Computed properties of SrLaGa2 (Amm2)

This crystal was modelled from SrCaGa2 (Amm2) by replacing Ca by La.

The geometry is from PBEsol (our DFT code, 420 eV cutoff) under symmetry constraints.

Computing times, on virtual CPUs of a shared AMD EPYC server
Method | k-points | One run
PBEsol (our DFT code) | 9×10×10 | 51 s on 1 CPU
SCAN+rVV10 (VASP) | 9×10×10 | not given
MS2 (GPAW) | 9×10×10 | not given
HSE06 (our DFT code) | 7×8×8 | 97 s on 4 CPUs
One run is the wall time to compute the 4-atom cell from scratch, at fixed geometry with those k-points, plus any analysis of its bands, orbitals and charges, which differs between methods.

The plasma energy is the unscreened one, from the bands' slopes on the Fermi surface, which was sampled on a fine grid of its own, and not on the k-mesh. It is not the plasmon's energy, which is shifted by transitions between bands. Among metals that have been measured, Drude fits to optical data mostly come within 10% of such values for simple and noble metals. They are up to about 40% lower for transition metals and their compounds, and lower still for strongly correlated ones. The mean over directions is a root mean square. The resistivity is only the part that phonons cause in a perfect, ordered crystal, by the Boltzmann equation with harmonic phonons and no thermal expansion. In tests, half of 74 compounds measured 1.1 to 2 times r2SCAN's value, or 1.2 to 2.1 times PBEsol's, in part from their defects. A quarter measured more, carbides often several times as much, and a few about a third less than was computed. With a mean free path under about 3 nm a real metal's resistivity begins to saturate. That is left out, and may be why PBEsol puts titanium's and vanadium's about 25% high. The mean over directions is the inverse of the mean conductivity, and is near a polycrystal's value.

The crystal is orthorhombic (Amm2). Its primitive cell in POSCAR format:
SrLaGa2
1.0
4.2858 0 0
0 2.2692 5.7941
0 -2.2692 5.7941
La Ga Sr
1 2 1
Direct
0.5 0.714 0.714
0 0.2827 0.2827
0.5 0.4124 0.4124
0 0.9953 0.9953

Method | Formation energy (eV/atom) | Volume per atom (Å³) | Resistivity from phonons at 300 K (mean over directions), in μΩ cm | Drude plasma energy (mean over directions), in eV
PBEsol | −0.472 | 28.18 | 132 | 2.47

It has no band gap in PBEsol, and the states at the Fermi level are mainly Ga p and La d. It has none in HSE06 either. The machine-learned potential MACE-MPA-0 has no result, as it relaxes the parent to another structure.

At 0 K, PBEsol finds no imaginary vibration in a supercell of 192 atoms.